Relaxed structures: Pb5S4Se

A uniaxial stress strained Pb5S4Se along [1-100]. Positive strain is tensile. Indices refer to the conventional cell of the ordered crystal (R-3m). On the cubic axes of the simpler crystal in which S and Se aren't told apart, [1-100] is of the type <211>. The atoms and the rest of the lattice relaxed, so that the only stress is the imposed one.

Pb5S4Se (R-3m), -0.8% uniaxial strain along [1-100], relaxed in PBE (VASP):
{"group": "C2/m", "cell": {"a": 7.349, "b": 4.285, "c": 17.697, "beta": 98.18}, "sites": [["Pb", "2d", 0, 0.5, 0.5], ["Pb", "4i", 0.1007, 0, 0.3029], ["Pb", "4i", 0.2016, 0.5, 0.106], ["S", "4i", 0.0987, 0.5, 0.7957], ["S", "4i", 0.1996, 0, 0.5986], ["Se", "2a", 0, 0, 0]]}

Pb5S4Se (R-3m), +0.8% uniaxial strain along [1-100], relaxed in PBE (VASP):
{"group": "C2/m", "cell": {"a": 7.467, "b": 4.269, "c": 17.578, "beta": 97.94}, "sites": [["Pb", "2d", 0, 0.5, 0.5], ["Pb", "4i", 0.1013, 0, 0.3029], ["Pb", "4i", 0.2024, 0.5, 0.1061], ["S", "4i", 0.0984, 0.5, 0.7957], ["S", "4i", 0.1995, 0, 0.5986], ["Se", "2a", 0, 0, 0]]}

Pb5S4Se (R-3m), +1.6% uniaxial strain along [1-100], relaxed in PBE (VASP):
{"group": "C2/m", "cell": {"a": 7.526, "b": 4.262, "c": 17.519, "beta": 97.84}, "sites": [["Pb", "2d", 0, 0.5, 0.5], ["Pb", "4i", 0.1016, 0, 0.3029], ["Pb", "4i", 0.2029, 0.5, 0.1061], ["S", "4i", 0.0983, 0.5, 0.7957], ["S", "4i", 0.1994, 0, 0.5986], ["Se", "2a", 0, 0, 0]]}

Pb5S4Se (R-3m), +1.6% uniaxial strain along [1-100], other dimensions held, relaxed in PBE (VASP):
{"group": "C2/m", "cell": {"a": 7.526, "b": 4.277, "c": 17.643, "beta": 98.18}, "sites": [["Pb", "2d", 0, 0.5, 0.5], ["Pb", "4i", 0.1017, 0, 0.3029], ["Pb", "4i", 0.2031, 0.5, 0.106], ["S", "4i", 0.0983, 0.5, 0.7957], ["S", "4i", 0.1994, 0, 0.5986], ["Se", "2a", 0, 0, 0]]}
